Relaxed structures: TaNO

In TaNO, every O atom was replaced by S or Se. Each began in the structure of TaNO, and the atoms and the lattice relaxed within its symmetry.

TaNS (C2/m), relaxed in PBEsol (VASP):
{"group": "C2/m", "cell": {"a": 13.121, "b": 3.817, "c": 8.992, "beta": 93.28}, "sites": [["N", "4i", 0.0731, 0.5, 0.9097], ["N", "4i", 0.2387, 0.5, 0.12], ["S", "4i", 0.0901, 0, 0.278], ["S", "4i", 0.1619, 0.5, 0.592], ["Ta", "4i", 0.0837, 0.5, 0.1257], ["Ta", "4i", 0.2119, 0.5, 0.8275]]}

TaNSe (C2/m), relaxed in r2SCAN (VASP):
{"group": "C2/m", "cell": {"a": 13.211, "b": 3.825, "c": 9.721, "beta": 93.95}, "sites": [["N", "4i", 0.0734, 0.5, 0.919], ["N", "4i", 0.239, 0.5, 0.1166], ["Se", "4i", 0.0859, 0, 0.2804], ["Se", "4i", 0.1509, 0.5, 0.6074], ["Ta", "4i", 0.0849, 0.5, 0.1193], ["Ta", "4i", 0.2077, 0.5, 0.8378]]}

TaNSe (C2/m), relaxed in PBEsol (VASP):
{"group": "C2/m", "cell": {"a": 13.253, "b": 3.784, "c": 9.263, "beta": 91.38}, "sites": [["N", "4i", 0.0742, 0.5, 0.9121], ["N", "4i", 0.234, 0.5, 0.111], ["Se", "4i", 0.0807, 0, 0.2952], ["Se", "4i", 0.1686, 0.5, 0.5964], ["Ta", "4i", 0.0788, 0.5, 0.1233], ["Ta", "4i", 0.2154, 0.5, 0.842]]}
